Relaxed structures: Al2Cu

Films of Al2Cu with (100) faces were cut to different thicknesses. Each has the bulk's composition, and bare surfaces. The in-plane lattice was held at the bulk's, and all atoms relaxed.

The (100) surface of Al2Cu (I4/mcm), 6.1 Å film, relaxed in PBE (VASP):
12
Lattice="4.885 0 0 0 6.0552 0 0 0 17.9496" pbc="T T F"
Al 2.443 0.927 6.626
Al 0 5.129 6.626
Cu 1.221 3.028 7.41
Cu 3.664 3.028 7.41
Al 0 1.03 8.474
Al 2.443 5.025 8.474
Al 2.443 1.997 9.475
Al 0 4.058 9.475
Cu 1.221 0 10.539
Cu 3.664 0 10.539
Al 0 2.101 11.323
Al 2.443 3.954 11.323

The (100) surface of Al2Cu (I4/mcm), 9.1 Å film, relaxed in PBE (VASP):
18
Lattice="4.885 0 0 0 6.0552 0 0 0 20.977" pbc="T T F"
Al 2.443 0.96 6.848
Al 0 5.095 6.848
Cu 1.221 3.028 7.497
Cu 3.664 3.028 7.497
Al 0 1.092 8.505
Al 2.443 4.963 8.505
Al 2.443 2.063 9.573
Al 0 3.992 9.573
Cu 1.221 0 10.489
Cu 3.664 0 10.489
Al 0 2.063 11.404
Al 2.443 3.992 11.404
Al 2.443 1.092 12.472
Al 0 4.963 12.472
Cu 1.221 3.028 13.48
Cu 3.664 3.028 13.48
Al 0 0.96 14.129
Al 2.443 5.095 14.129

The (100) surface of Al2Cu (I4/mcm), 12.1 Å film, relaxed in PBE (VASP):
24
Lattice="4.885 0 0 0 6.0552 0 0 0 24.0045" pbc="T T F"
Al 2.443 0.929 6.675
Al 0 5.126 6.675
Cu 1.221 3.028 7.433
Cu 3.664 3.028 7.433
Al 0 1.045 8.489
Al 2.443 5.01 8.489
Al 2.443 2.055 9.502
Al 0 4 9.502
Cu 1.221 0 10.534
Cu 3.664 0 10.534
Al 0 2.076 11.406
Al 2.443 3.98 11.406
Al 2.443 0.952 12.598
Al 0 5.103 12.598
Cu 1.221 3.028 13.471
Cu 3.664 3.028 13.471
Al 0 0.973 14.503
Al 2.443 5.082 14.503
Al 2.443 1.982 15.516
Al 0 4.073 15.516
Cu 1.221 0 16.571
Cu 3.664 0 16.571
Al 0 2.098 17.33
Al 2.443 3.957 17.33
